Trigonal Ti4MoC5 from first principles

The starting structure is that of Zr4MoC5 (R-3m), with Zr replaced by Ti.

Method
The geometry is from PBE (VASP, 520 eV cutoff) under symmetry constraints. Values from the machine-learned potential PET-MAD-S 1.6 follow a separate relaxation.

Computing times, on virtual CPUs of a shared server
Method | k-points | One run
PBE (VASP) | 12×12×12 | 3.7 min on 6 CPUs
SCAN (VASP) | 12×12×12 | 5.9 min on 8 CPUs
PET-MAD-S 1.6 | n/a | under 1 s on 1 CPU
One run is the wall time to compute the 10-atom cell from scratch, at fixed geometry with those k-points, plus any analysis of its bands, orbitals and charges, which differs between methods.

The density of states is a broadened average over interpolated bands, and can be 20% or more from the value at the Fermi level itself. The formation energy's elemental references include diamond-cubic C. The k-mesh alone can make changes of about 3% in the density of states, so its trend here is hardly resolved.

Properties
Method | Formation energy (eV/atom) | Volume per atom (Å³) | Bulk modulus (GPa) | Density of states at E_F (states/eV per atom)
PBE | −0.737 | 10.20 | n/a | 0.26
PET-MAD-S 1.6 | −0.857 | 10.23 | 250 | n/a

It has no band gap in PBE, and the states at the Fermi level are mainly Ti d, Mo d and C p.

Stability
At 0 K, PET-MAD-S 1.6 finds it unstable, with imaginary vibration in a supercell of 40 atoms (down to 158i cm⁻¹).

Structure
The crystal is trigonal (R-3m). Its primitive cell in JSON:
{"lattice_angstrom": [[0.0, -2.6503, -1.5302], [0.0, 2.6503, -1.5302], [12.5809, 0.8834, 1.5302]], "species": ["C", "C", "C", "C", "C", "Ti", "Ti", "Ti", "Ti", "Mo"], "fractional": [[0.1999, 0.6, 0.7999], [0.0, 0.0, 0.0], [0.8001, 0.4, 0.2001], [0.4006, 0.2003, 0.6008], [0.5994, 0.7997, 0.3992], [0.199, 0.0995, 0.2985], [0.3995, 0.6997, 0.0992], [0.6005, 0.3003, 0.9008], [0.801, 0.9005, 0.7015], [0.0, 0.5, 0.5]]}